Relaxed structures: HfTiZn2

In HfTiZn2, every Ti atom was replaced by Sc or Nb. Each began in the structure of HfTiZn2, and the atoms and the lattice relaxed within its symmetry.

HfTiZn2 (Fm-3m), relaxed in vdW-DF3-opt1 (Quantum ESPRESSO):
{"group": "Fm-3m", "cell": {"a": 6.358}, "sites": [["Hf", "4a", 0, 0, 0], ["Ti", "4b", 0, 0, 0.5], ["Zn", "8c", 0.25, 0.25, 0.25]]}

HfTiZn2 (Fm-3m), relaxed in LDA (GPAW):
{"group": "Fm-3m", "cell": {"a": 6.29}, "sites": [["Hf", "4a", 0, 0, 0], ["Ti", "4b", 0, 0, 0.5], ["Zn", "8c", 0.25, 0.25, 0.25]]}

HfTiZn2 (Fm-3m), relaxed in rSCAN (GPAW):
{"group": "Fm-3m", "cell": {"a": 6.405}, "sites": [["Hf", "4a", 0, 0, 0], ["Ti", "4b", 0, 0, 0.5], ["Zn", "8c", 0.25, 0.25, 0.25]]}

HfTiZn2 (Fm-3m), relaxed in HSE06 (our DFT code):
{"group": "Fm-3m", "cell": {"a": 6.443}, "sites": [["Hf", "4a", 0, 0, 0], ["Ti", "4b", 0, 0, 0.5], ["Zn", "8c", 0.25, 0.25, 0.25]]}

HfTiZn2 (Fm-3m), relaxed in WC (SIESTA):
{"group": "Fm-3m", "cell": {"a": 6.363}, "sites": [["Hf", "4a", 0, 0, 0], ["Ti", "4b", 0, 0, 0.5], ["Zn", "8c", 0.25, 0.25, 0.25]]}

HfScZn2 (Fm-3m), relaxed in vdW-DF3-opt1 (Quantum ESPRESSO):
{"group": "Fm-3m", "cell": {"a": 6.538}, "sites": [["Hf", "4a", 0, 0, 0], ["Sc", "4b", 0, 0, 0.5], ["Zn", "8c", 0.25, 0.25, 0.25]]}

HfScZn2 (Fm-3m), relaxed in LDA (GPAW):
{"group": "Fm-3m", "cell": {"a": 6.468}, "sites": [["Hf", "4a", 0, 0, 0], ["Sc", "4b", 0, 0, 0.5], ["Zn", "8c", 0.25, 0.25, 0.25]]}

HfScZn2 (Fm-3m), relaxed in rSCAN (GPAW):
{"group": "Fm-3m", "cell": {"a": 6.601}, "sites": [["Hf", "4a", 0, 0, 0], ["Sc", "4b", 0, 0, 0.5], ["Zn", "8c", 0.25, 0.25, 0.25]]}

HfScZn2 (Fm-3m), relaxed in HSE06 (our DFT code):
{"group": "Fm-3m", "cell": {"a": 6.65}, "sites": [["Hf", "4a", 0, 0, 0], ["Sc", "4b", 0, 0, 0.5], ["Zn", "8c", 0.25, 0.25, 0.25]]}

HfScZn2 (Fm-3m), relaxed in WC (SIESTA):
{"group": "Fm-3m", "cell": {"a": 6.555}, "sites": [["Hf", "4a", 0, 0, 0], ["Sc", "4b", 0, 0, 0.5], ["Zn", "8c", 0.25, 0.25, 0.25]]}

HfNbZn2 (Fm-3m), unstable to distortion according to a learned potential, relaxed in PBEsol (our DFT code):
{"group": "Fm-3m", "cell": {"a": 6.407}, "sites": [["Hf", "4a", 0, 0, 0], ["Nb", "4b", 0, 0, 0.5], ["Zn", "8c", 0.25, 0.25, 0.25]]}

HfNbZn2 (Fm-3m), unstable to distortion according to a learned potential, relaxed in LDA (GPAW):
{"group": "Fm-3m", "cell": {"a": 6.336}, "sites": [["Hf", "4a", 0, 0, 0], ["Nb", "4b", 0, 0, 0.5], ["Zn", "8c", 0.25, 0.25, 0.25]]}

HfNbZn2 (Fm-3m), unstable to distortion according to a learned potential, relaxed in rSCAN (GPAW):
{"group": "Fm-3m", "cell": {"a": 6.448}, "sites": [["Hf", "4a", 0, 0, 0], ["Nb", "4b", 0, 0, 0.5], ["Zn", "8c", 0.25, 0.25, 0.25]]}

HfNbZn2 (Fm-3m), unstable to distortion according to a learned potential, relaxed in HSE06 (our DFT code):
{"group": "Fm-3m", "cell": {"a": 6.481}, "sites": [["Hf", "4a", 0, 0, 0], ["Nb", "4b", 0, 0, 0.5], ["Zn", "8c", 0.25, 0.25, 0.25]]}

HfNbZn2 (Fm-3m), unstable to distortion according to a learned potential, relaxed in WC (SIESTA):
{"group": "Fm-3m", "cell": {"a": 6.407}, "sites": [["Hf", "4a", 0, 0, 0], ["Nb", "4b", 0, 0, 0.5], ["Zn", "8c", 0.25, 0.25, 0.25]]}

HfScZn2 (Fm-3m), held on the lattice of HfTiZn2, relaxed in r2SCAN (our DFT code):
{"group": "Fm-3m", "cell": {"a": 6.41}, "sites": [["Hf", "4a", 0, 0, 0], ["Sc", "4b", 0, 0, 0.5], ["Zn", "8c", 0.25, 0.25, 0.25]]}

HfScZn2 (Fm-3m), held on the lattice of HfTiZn2, relaxed in PBEsol (our DFT code):
{"group": "Fm-3m", "cell": {"a": 6.366}, "sites": [["Hf", "4a", 0, 0, 0], ["Sc", "4b", 0, 0, 0.5], ["Zn", "8c", 0.25, 0.25, 0.25]]}

HfScZn2 (Fm-3m), held on the lattice of HfTiZn2, relaxed in LDA (GPAW):
{"group": "Fm-3m", "cell": {"a": 6.291}, "sites": [["Hf", "4a", 0, 0, 0], ["Sc", "4b", 0, 0, 0.5], ["Zn", "8c", 0.25, 0.25, 0.25]]}

HfScZn2 (Fm-3m), held on the lattice of HfTiZn2, relaxed in rSCAN (GPAW):
{"group": "Fm-3m", "cell": {"a": 6.405}, "sites": [["Hf", "4a", 0, 0, 0], ["Sc", "4b", 0, 0, 0.5], ["Zn", "8c", 0.25, 0.25, 0.25]]}

HfScZn2 (Fm-3m), held on the lattice of HfTiZn2, relaxed in HSE06 (our DFT code):
{"group": "Fm-3m", "cell": {"a": 6.443}, "sites": [["Hf", "4a", 0, 0, 0], ["Sc", "4b", 0, 0, 0.5], ["Zn", "8c", 0.25, 0.25, 0.25]]}

HfScZn2 (Fm-3m), held on the lattice of HfTiZn2, relaxed in WC (SIESTA):
{"group": "Fm-3m", "cell": {"a": 6.363}, "sites": [["Hf", "4a", 0, 0, 0], ["Sc", "4b", 0, 0, 0.5], ["Zn", "8c", 0.25, 0.25, 0.25]]}
